Relaxed structures: Ba4SeTe3

In Ba4SeTe3, one Se atom in 4 was replaced by P or Sb. All runs used one cell of 32 atoms, in which the atoms and the lattice relaxed.

P substituting for Se in Ba4SeTe3 (Cmmm), 1 in 4, spin-polarized, relaxed in r2SCAN:
{"group": "Immm", "cell": {"a": 9.828, "b": 13.909, "c": 19.741}, "sites": [["Ba", "4g", 0, 0.2435, 0], ["Ba", "4h", 0, 0.2452, 0.5], ["Ba", "8l", 0, 0.2448, 0.25], ["Ba", "8m", 0.239, 0, 0.1258], ["Ba", "8m", 0.2399, 0, 0.3751], ["P", "2a", 0, 0, 0], ["Se", "2c", 0, 0, 0.5], ["Se", "4i", 0, 0, 0.2512], ["Te", "2b", 0, 0.5, 0.5], ["Te", "2d", 0, 0.5, 0], ["Te", "4j", 0, 0.5, 0.25], ["Te", "16o", 0.2498, 0.2502, 0.125]]}

P substituting for Se in Ba4SeTe3 (Cmmm), 1 in 4, spin-polarized, relaxed in PBEsol:
{"group": "Immm", "cell": {"a": 9.668, "b": 13.676, "c": 19.384}, "sites": [["Ba", "4g", 0, 0.2423, 0], ["Ba", "4h", 0, 0.2451, 0.5], ["Ba", "8l", 0, 0.2446, 0.25], ["Ba", "8m", 0.238, 0, 0.1251], ["Ba", "8m", 0.2398, 0, 0.375], ["P", "2a", 0, 0, 0], ["Se", "2c", 0, 0, 0.5], ["Se", "4i", 0, 0, 0.2511], ["Te", "2b", 0, 0.5, 0.5], ["Te", "2d", 0, 0.5, 0], ["Te", "4j", 0, 0.5, 0.2507], ["Te", "16o", 0.2499, 0.2503, 0.125]]}

Sb substituting for Se in Ba4SeTe3 (Cmmm), 1 in 4, spin-polarized, relaxed in r2SCAN:
{"group": "Immm", "cell": {"a": 9.86, "b": 13.973, "c": 19.845}, "sites": [["Ba", "4g", 0, 0.2517, 0], ["Ba", "4h", 0, 0.2467, 0.5], ["Ba", "8l", 0, 0.2436, 0.2492], ["Ba", "8m", 0.2374, 0, 0.376], ["Ba", "8m", 0.2469, 0, 0.1308], ["Sb", "2a", 0, 0, 0], ["Se", "2c", 0, 0, 0.5], ["Se", "4i", 0, 0, 0.2525], ["Te", "2b", 0, 0.5, 0.5], ["Te", "2d", 0, 0.5, 0], ["Te", "4j", 0, 0.5, 0.246], ["Te", "16o", 0.2489, 0.2495, 0.3747]]}

Sb substituting for Se in Ba4SeTe3 (Cmmm), 1 in 4, spin-polarized, relaxed in PBEsol:
{"group": "Immm", "cell": {"a": 9.693, "b": 13.732, "c": 19.509}, "sites": [["Ba", "4g", 0, 0.2512, 0], ["Ba", "4h", 0, 0.2466, 0.5], ["Ba", "8l", 0, 0.2435, 0.2492], ["Ba", "8m", 0.2372, 0, 0.376], ["Ba", "8m", 0.2467, 0, 0.1307], ["Sb", "2a", 0, 0, 0], ["Se", "2c", 0, 0, 0.5], ["Se", "4i", 0, 0, 0.2524], ["Te", "2b", 0, 0.5, 0.5], ["Te", "2d", 0, 0.5, 0], ["Te", "4j", 0, 0.5, 0.2458], ["Te", "16o", 0.249, 0.2495, 0.3748]]}
